Relaxed structures: Ge2Sb2SeTe4

In Ge2Sb2SeTe4, every Sb atom was replaced by Sc or Bi. Each began in the structure of Ge2Sb2SeTe4, and the atoms and the lattice relaxed within its symmetry.

Ge2Sb2SeTe4 (Cm), relaxed in r2SCAN (our DFT code):
{"group": "Cm", "cell": {"a": 13.662, "b": 5.982, "c": 9.681, "beta": 134.81}, "sites": [["Ge", "2a", 0.0237, 0.5, 0.0411], ["Ge", "2a", 0.2777, 0, 0.2103], ["Sb", "2a", 0.1222, 0, 0.4324], ["Sb", "2a", 0.4136, 0.5, 0.593], ["Se", "2a", 0.3765, 0, 0.5627], ["Te", "2a", 0.0948, 0.5, 0.3845], ["Te", "2a", 0.2001, 0, 0.7943], ["Te", "2a", 0.2925, 0.5, 0.1902], ["Te", "2a", 0.4989, 0.5, 0.9915]]}

Ge2Sb2SeTe4 (Cm), relaxed in PBEsol (our DFT code):
{"group": "Cm", "cell": {"a": 13.306, "b": 5.91, "c": 9.42, "beta": 134.89}, "sites": [["Ge", "2a", 0.2183, 0.5, 0.6433], ["Ge", "2a", 0.4885, 0, 0.9998], ["Sb", "2a", 0.092, 0, 0.7732], ["Sb", "2a", 0.3787, 0.5, 0.1881], ["Se", "2a", 0.1127, 0.5, 0.8031], ["Te", "2a", 0.0047, 0, 0.0017], ["Te", "2a", 0.2076, 0, 0.5963], ["Te", "2a", 0.2914, 0.5, 0.3951], ["Te", "2a", 0.4061, 0, 0.1995]]}

Ge2Sb2SeTe4 (Cm), relaxed in r2SCAN+rVV10 (our DFT code):
{"group": "Cm", "cell": {"a": 13.485, "b": 5.947, "c": 9.538, "beta": 134.94}, "sites": [["Ge", "2a", 0.0186, 0.5, 0.0352], ["Ge", "2a", 0.2788, 0, 0.2073], ["Sb", "2a", 0.1222, 0, 0.4321], ["Sb", "2a", 0.4119, 0.5, 0.5921], ["Se", "2a", 0.3822, 0, 0.5686], ["Te", "2a", 0.0949, 0.5, 0.3883], ["Te", "2a", 0.2045, 0, 0.8027], ["Te", "2a", 0.2912, 0.5, 0.1834], ["Te", "2a", 0.4957, 0.5, 0.9904]]}

Ge2Sb2SeTe4 (Cm), relaxed in LDA (CP2K):
{"group": "Cm", "cell": {"a": 13.26, "b": 5.898, "c": 9.396, "beta": 134.85}, "sites": [["Ge", "2a", 0.0716, 0, 0.3524], ["Ge", "2a", 0.488, 0, 0.0006], ["Sb", "2a", 0.1896, 0.5, 0.8119], ["Sb", "2a", 0.3197, 0, 0.228], ["Se", "2a", 0.3102, 0.5, 0.1975], ["Te", "2a", 0.0039, 0, 0.9985], ["Te", "2a", 0.1129, 0.5, 0.4041], ["Te", "2a", 0.2073, 0, 0.8011], ["Te", "2a", 0.397, 0, 0.6059]]}

Ge2Sc2SeTe4 (Cm), relaxed in r2SCAN (our DFT code):
{"group": "Cm", "cell": {"a": 13.217, "b": 5.829, "c": 9.348, "beta": 134.66}, "sites": [["Ge", "2a", 0.289, 0, 0.2196], ["Ge", "2a", 0.4894, 0, 0.0086], ["Sc", "2a", 0.1135, 0, 0.4127], ["Sc", "2a", 0.4091, 0.5, 0.5933], ["Se", "2a", 0.3803, 0, 0.5746], ["Te", "2a", 0.0001, 0, 0.9957], ["Te", "2a", 0.1079, 0.5, 0.3961], ["Te", "2a", 0.1976, 0, 0.7892], ["Te", "2a", 0.313, 0.5, 0.2102]]}

Ge2Sc2SeTe4 (Cm), relaxed in PBEsol (our DFT code):
{"group": "Cm", "cell": {"a": 12.916, "b": 5.754, "c": 9.108, "beta": 134.3}, "sites": [["Ge", "2a", 0.289, 0, 0.2107], ["Ge", "2a", 0.495, 0, 0.0043], ["Sc", "2a", 0.1158, 0, 0.4167], ["Sc", "2a", 0.4062, 0.5, 0.5928], ["Se", "2a", 0.3858, 0, 0.584], ["Te", "2a", 0.1044, 0.5, 0.3976], ["Te", "2a", 0.1987, 0, 0.7972], ["Te", "2a", 0.3092, 0.5, 0.2021], ["Te", "2a", 0.496, 0.5, 0.9947]]}

Ge2Sc2SeTe4 (Cm), relaxed in r2SCAN+rVV10 (our DFT code):
{"group": "Cm", "cell": {"a": 13.099, "b": 5.8, "c": 9.249, "beta": 134.57}, "sites": [["Ge", "2a", 0.2887, 0, 0.2158], ["Ge", "2a", 0.4917, 0, 0.0085], ["Sc", "2a", 0.1142, 0, 0.4139], ["Sc", "2a", 0.4082, 0.5, 0.5929], ["Se", "2a", 0.3828, 0, 0.5777], ["Te", "2a", 0.107, 0.5, 0.3981], ["Te", "2a", 0.1984, 0, 0.7929], ["Te", "2a", 0.3107, 0.5, 0.2055], ["Te", "2a", 0.4982, 0.5, 0.9948]]}

Ge2Sc2SeTe4 (Cm), relaxed in LDA (CP2K):
{"group": "Cm", "cell": {"a": 12.855, "b": 5.72, "c": 9.06, "beta": 134.35}, "sites": [["Ge", "2a", 0.2886, 0, 0.2139], ["Ge", "2a", 0.4948, 0, 0.0073], ["Sc", "2a", 0.1159, 0, 0.4155], ["Sc", "2a", 0.4062, 0.5, 0.591], ["Se", "2a", 0.3859, 0, 0.5837], ["Te", "2a", 0.106, 0.5, 0.4004], ["Te", "2a", 0.1972, 0, 0.7936], ["Te", "2a", 0.3098, 0.5, 0.2013], ["Te", "2a", 0.4954, 0.5, 0.9933]]}

Ge2Bi2SeTe4 (Cm), relaxed in r2SCAN (our DFT code):
{"group": "Cm", "cell": {"a": 13.724, "b": 6.053, "c": 9.684, "beta": 132.96}, "sites": [["Bi", "2a", 0.177, 0.5, 0.7844], ["Bi", "2a", 0.315, 0, 0.2186], ["Ge", "2a", 0.0583, 0, 0.3436], ["Ge", "2a", 0.4858, 0, 0.9777], ["Se", "2a", 0.3162, 0.5, 0.1992], ["Te", "2a", 0.0098, 0, 0.0184], ["Te", "2a", 0.105, 0.5, 0.4049], ["Te", "2a", 0.2291, 0, 0.83], ["Te", "2a", 0.4038, 0, 0.6233]]}

Ge2Bi2SeTe4 (Cm), relaxed in PBEsol (our DFT code):
{"group": "Cm", "cell": {"a": 13.478, "b": 5.985, "c": 9.54, "beta": 134.35}, "sites": [["Bi", "2a", 0.1798, 0.5, 0.7948], ["Bi", "2a", 0.3168, 0, 0.2226], ["Ge", "2a", 0.0701, 0, 0.3535], ["Ge", "2a", 0.4927, 0, 0.9945], ["Se", "2a", 0.3126, 0.5, 0.2009], ["Te", "2a", 0.004, 0, 0.006], ["Te", "2a", 0.1136, 0.5, 0.4055], ["Te", "2a", 0.2195, 0, 0.8121], ["Te", "2a", 0.3909, 0, 0.6101]]}

Ge2Bi2SeTe4 (Cm), relaxed in r2SCAN+rVV10 (our DFT code):
{"group": "Cm", "cell": {"a": 13.572, "b": 6.023, "c": 9.597, "beta": 133.57}, "sites": [["Bi", "2a", 0.1785, 0.5, 0.7884], ["Bi", "2a", 0.3164, 0, 0.2206], ["Ge", "2a", 0.0639, 0, 0.3479], ["Ge", "2a", 0.4858, 0, 0.9813], ["Se", "2a", 0.317, 0.5, 0.2041], ["Te", "2a", 0.0071, 0, 0.0123], ["Te", "2a", 0.1107, 0.5, 0.4065], ["Te", "2a", 0.2222, 0, 0.8211], ["Te", "2a", 0.3984, 0, 0.6178]]}

Ge2Bi2SeTe4 (Cm), relaxed in LDA (CP2K):
{"group": "Cm", "cell": {"a": 13.39, "b": 5.973, "c": 9.489, "beta": 134.17}, "sites": [["Bi", "2a", 0.1804, 0.5, 0.7959], ["Bi", "2a", 0.3185, 0, 0.221], ["Ge", "2a", 0.0668, 0, 0.3498], ["Ge", "2a", 0.4898, 0, 0.9891], ["Se", "2a", 0.3131, 0.5, 0.2031], ["Te", "2a", 0.0052, 0, 0.0077], ["Te", "2a", 0.1154, 0.5, 0.4079], ["Te", "2a", 0.2181, 0, 0.8127], ["Te", "2a", 0.3926, 0, 0.6128]]}
